Relaxed structures: Hf3Co2NiSi3

In Hf3Co2NiSi3, every Hf atom was replaced by Ti, Zr or Nb. Each began in the structure of Hf3Co2NiSi3, and the atoms and the lattice relaxed within its symmetry.

Hf3Co2NiSi3 (P3m1), relaxed in PBEsol (VASP):
{"group": "P3m1", "cell": {"a": 3.925, "c": 10.694}, "sites": [["Co", "1b", "1/3", "2/3", 0.6683], ["Co", "1c", "2/3", "1/3", 0.3291], ["Hf", "1a", 0, 0, 0.25], ["Hf", "1a", 0, 0, 0.7664], ["Hf", "1c", "2/3", "1/3", 0.5569], ["Ni", "1a", 0, 0, 0.0055], ["Si", "1b", "1/3", "2/3", 0.3999], ["Si", "1b", "1/3", "2/3", 0.9333], ["Si", "1c", "2/3", "1/3", 0.0906]]}

Hf3Co2NiSi3 (P3m1), relaxed in BEEF-vdW (VASP):
{"group": "P3m1", "cell": {"a": 3.968, "c": 10.866}, "sites": [["Co", "1b", "1/3", "2/3", 0.6681], ["Co", "1c", "2/3", "1/3", 0.329], ["Hf", "1a", 0, 0, 0.2501], ["Hf", "1a", 0, 0, 0.7673], ["Hf", "1c", "2/3", "1/3", 0.5555], ["Ni", "1a", 0, 0, 0.006], ["Si", "1b", "1/3", "2/3", 0.3992], ["Si", "1b", "1/3", "2/3", 0.9328], ["Si", "1c", "2/3", "1/3", 0.0918]]}

Ti3Co2NiSi3 (P3m1), relaxed in PBEsol (VASP):
{"group": "P3m1", "cell": {"a": 3.818, "c": 10.051}, "sites": [["Co", "1b", "1/3", "2/3", 0.6682], ["Co", "1c", "2/3", "1/3", 0.3297], ["Ni", "1a", 0, 0, 0.0025], ["Si", "1b", "1/3", "2/3", 0.4104], ["Si", "1b", "1/3", "2/3", 0.9204], ["Si", "1c", "2/3", "1/3", 0.0931], ["Ti", "1a", 0, 0, 0.2561], ["Ti", "1a", 0, 0, 0.7593], ["Ti", "1c", "2/3", "1/3", 0.5603]]}

Ti3Co2NiSi3 (P3m1), relaxed in BEEF-vdW (VASP):
{"group": "P3m1", "cell": {"a": 3.86, "c": 10.196}, "sites": [["Co", "1b", "1/3", "2/3", 0.6679], ["Co", "1c", "2/3", "1/3", 0.3294], ["Ni", "1a", 0, 0, 0.003], ["Si", "1b", "1/3", "2/3", 0.4103], ["Si", "1b", "1/3", "2/3", 0.9201], ["Si", "1c", "2/3", "1/3", 0.0939], ["Ti", "1a", 0, 0, 0.2562], ["Ti", "1a", 0, 0, 0.7601], ["Ti", "1c", "2/3", "1/3", 0.559]]}

Zr3Co2NiSi3 (P3m1), relaxed in PBEsol (VASP):
{"group": "P3m1", "cell": {"a": 3.928, "c": 10.893}, "sites": [["Co", "1b", "1/3", "2/3", 0.6684], ["Co", "1c", "2/3", "1/3", 0.331], ["Ni", "1a", 0, 0, 0.0058], ["Si", "1b", "1/3", "2/3", 0.3989], ["Si", "1b", "1/3", "2/3", 0.9367], ["Si", "1c", "2/3", "1/3", 0.0871], ["Zr", "1a", 0, 0, 0.2488], ["Zr", "1a", 0, 0, 0.7685], ["Zr", "1c", "2/3", "1/3", 0.5548]]}

Zr3Co2NiSi3 (P3m1), relaxed in BEEF-vdW (VASP):
{"group": "P3m1", "cell": {"a": 3.966, "c": 11.095}, "sites": [["Co", "1b", "1/3", "2/3", 0.6682], ["Co", "1c", "2/3", "1/3", 0.331], ["Ni", "1a", 0, 0, 0.0065], ["Si", "1b", "1/3", "2/3", 0.3977], ["Si", "1b", "1/3", "2/3", 0.9372], ["Si", "1c", "2/3", "1/3", 0.0881], ["Zr", "1a", 0, 0, 0.2487], ["Zr", "1a", 0, 0, 0.7696], ["Zr", "1c", "2/3", "1/3", 0.553]]}

Nb3Co2NiSi3 (P3m1), relaxed in r2SCAN (VASP):
{"group": "P3m1", "cell": {"a": 3.854, "c": 10.551}, "sites": [["Co", "1b", "1/3", "2/3", 0.6544], ["Co", "1c", "2/3", "1/3", 0.328], ["Nb", "1a", 0, 0, 0.2524], ["Nb", "1a", 0, 0, 0.7623], ["Nb", "1c", "2/3", "1/3", 0.562], ["Ni", "1a", 0, 0, 0.0124], ["Si", "1b", "1/3", "2/3", 0.4075], ["Si", "1b", "1/3", "2/3", 0.9306], ["Si", "1c", "2/3", "1/3", 0.0903]]}

Nb3Co2NiSi3 (P3m1), relaxed in PBEsol (VASP):
{"group": "P3m1", "cell": {"a": 3.84, "c": 10.47}, "sites": [["Co", "1b", "1/3", "2/3", 0.6555], ["Co", "1c", "2/3", "1/3", 0.3289], ["Nb", "1a", 0, 0, 0.2524], ["Nb", "1a", 0, 0, 0.7623], ["Nb", "1c", "2/3", "1/3", 0.5627], ["Ni", "1a", 0, 0, 0.0114], ["Si", "1b", "1/3", "2/3", 0.4087], ["Si", "1b", "1/3", "2/3", 0.9269], ["Si", "1c", "2/3", "1/3", 0.0912]]}

Nb3Co2NiSi3 (P3m1), relaxed in BEEF-vdW (VASP):
{"group": "P3m1", "cell": {"a": 3.88, "c": 10.621}, "sites": [["Co", "1b", "1/3", "2/3", 0.655], ["Co", "1c", "2/3", "1/3", 0.3289], ["Nb", "1a", 0, 0, 0.2525], ["Nb", "1a", 0, 0, 0.7627], ["Nb", "1c", "2/3", "1/3", 0.562], ["Ni", "1a", 0, 0, 0.012], ["Si", "1b", "1/3", "2/3", 0.4085], ["Si", "1b", "1/3", "2/3", 0.9262], ["Si", "1c", "2/3", "1/3", 0.0923]]}

Ti3Co2NiSi3 (P3m1), held on the lattice of Hf3Co2NiSi3, relaxed in r2SCAN (VASP):
{"group": "P3m1", "cell": {"a": 3.932, "c": 10.788}, "sites": [["Co", "1b", "1/3", "2/3", 0.6686], ["Co", "1c", "2/3", "1/3", 0.3321], ["Ni", "1a", 0, 0, 0.0035], ["Si", "1b", "1/3", "2/3", 0.4039], ["Si", "1b", "1/3", "2/3", 0.9223], ["Si", "1c", "2/3", "1/3", 0.0966], ["Ti", "1a", 0, 0, 0.2575], ["Ti", "1a", 0, 0, 0.7601], ["Ti", "1c", "2/3", "1/3", 0.5553]]}

Ti3Co2NiSi3 (P3m1), held on the lattice of Hf3Co2NiSi3, relaxed in PBEsol (VASP):
{"group": "P3m1", "cell": {"a": 3.925, "c": 10.694}, "sites": [["Co", "1b", "1/3", "2/3", 0.6673], ["Co", "1c", "2/3", "1/3", 0.3318], ["Ni", "1a", 0, 0, 0.0028], ["Si", "1b", "1/3", "2/3", 0.4063], ["Si", "1b", "1/3", "2/3", 0.9198], ["Si", "1c", "2/3", "1/3", 0.0978], ["Ti", "1a", 0, 0, 0.2582], ["Ti", "1a", 0, 0, 0.7591], ["Ti", "1c", "2/3", "1/3", 0.557]]}

Ti3Co2NiSi3 (P3m1), held on the lattice of Hf3Co2NiSi3, relaxed in BEEF-vdW (VASP):
{"group": "P3m1", "cell": {"a": 3.968, "c": 10.867}, "sites": [["Co", "1b", "1/3", "2/3", 0.667], ["Co", "1c", "2/3", "1/3", 0.3318], ["Ni", "1a", 0, 0, 0.0034], ["Si", "1b", "1/3", "2/3", 0.4063], ["Si", "1b", "1/3", "2/3", 0.9186], ["Si", "1c", "2/3", "1/3", 0.0992], ["Ti", "1a", 0, 0, 0.2582], ["Ti", "1a", 0, 0, 0.7599], ["Ti", "1c", "2/3", "1/3", 0.5557]]}
